Relaxed structures: CoPd3

In CoPd3, one Pd atom in 24 (next to 12 Pd) was replaced by Zn, Ag or Pt. All runs used one cell of 32 atoms, in which the atoms and the lattice relaxed.

CoPd3 (P4/mmm), spin-polarized, relaxed in PBEsol:
{"group": "P4/mmm", "cell": {"a": 2.695, "c": 7.516}, "sites": [["Co", "1a", 0, 0, 0], ["Pd", "1b", 0, 0, 0.5], ["Pd", "2h", 0.5, 0.5, 0.231]]}

Zn substituting for Pd (next to 12 Pd) in CoPd3 (P4/mmm), 1 in 24, spin-polarized, relaxed in PBEsol:
{"group": "I4/mmm", "cell": {"a": 7.617, "c": 15.015}, "sites": [["Co", "4d", 0, 0.5, 0.25], ["Co", "4e", 0, 0, 0.2502], ["Co", "8f", 0.25, 0.25, 0.25], ["Pd", "2b", 0, 0, 0.5], ["Pd", "4c", 0, 0.5, 0], ["Pd", "8h", 0.2469, 0.2469, 0], ["Pd", "16n", 0, 0.2495, 0.1339], ["Pd", "16n", 0, 0.2504, 0.366], ["Zn", "2a", 0, 0, 0]]}

Zn substituting for Pd (next to 12 Pd) in CoPd3 (P4/mmm), 1 in 24, spin-polarized, relaxed in r2SCAN (doubtful: the cells may be in different spin or electronic states, so their differences needn't come from the stated change):
{"group": "I4/mmm", "cell": {"a": 7.704, "c": 15.181}, "sites": [["Co", "4d", 0, 0.5, 0.25], ["Co", "4e", 0, 0, 0.2505], ["Co", "8f", 0.25, 0.25, 0.25], ["Pd", "2b", 0, 0, 0.5], ["Pd", "4c", 0, 0.5, 0], ["Pd", "8h", 0.246, 0.246, 0], ["Pd", "16n", 0, 0.2493, 0.1338], ["Pd", "16n", 0, 0.2504, 0.3661], ["Zn", "2a", 0, 0, 0]]}

Ag substituting for Pd (next to 12 Pd) in CoPd3 (P4/mmm), 1 in 24, spin-polarized, relaxed in PBEsol:
{"group": "I4/mmm", "cell": {"a": 7.638, "c": 15.037}, "sites": [["Ag", "2a", 0, 0, 0], ["Co", "4d", 0, 0.5, 0.25], ["Co", "4e", 0, 0, 0.2496], ["Co", "8f", 0.25, 0.25, 0.25], ["Pd", "2b", 0, 0, 0.5], ["Pd", "4c", 0, 0.5, 0], ["Pd", "8h", 0.2482, 0.2482, 0.5], ["Pd", "16n", 0, 0.2499, 0.3653], ["Pd", "16n", 0, 0.2513, 0.1349]]}

Ag substituting for Pd (next to 12 Pd) in CoPd3 (P4/mmm), 1 in 24, spin-polarized, relaxed in r2SCAN (doubtful: the cells may be in different spin or electronic states, so their differences needn't come from the stated change):
{"group": "I4/mmm", "cell": {"a": 7.736, "c": 15.186}, "sites": [["Ag", "2a", 0, 0, 0], ["Co", "4d", 0, 0.5, 0.25], ["Co", "4e", 0, 0, 0.2496], ["Co", "8f", 0.25, 0.25, 0.25], ["Pd", "2b", 0, 0, 0.5], ["Pd", "4c", 0, 0.5, 0], ["Pd", "8h", 0.2481, 0.2481, 0.5], ["Pd", "16n", 0, 0.2499, 0.3653], ["Pd", "16n", 0, 0.2515, 0.1348]]}

Pt substituting for Pd (next to 12 Pd) in CoPd3 (P4/mmm), 1 in 24, spin-polarized, relaxed in PBEsol:
{"group": "I4/mmm", "cell": {"a": 7.623, "c": 15.045}, "sites": [["Co", "4d", 0, 0.5, 0.25], ["Co", "4e", 0, 0, 0.2504], ["Co", "8f", 0.25, 0.25, 0.25], ["Pd", "2b", 0, 0, 0.5], ["Pd", "4c", 0, 0.5, 0], ["Pd", "8h", 0.2498, 0.2498, 0], ["Pd", "16n", 0, 0.2499, 0.3655], ["Pd", "16n", 0, 0.2499, 0.1345], ["Pt", "2a", 0, 0, 0]]}
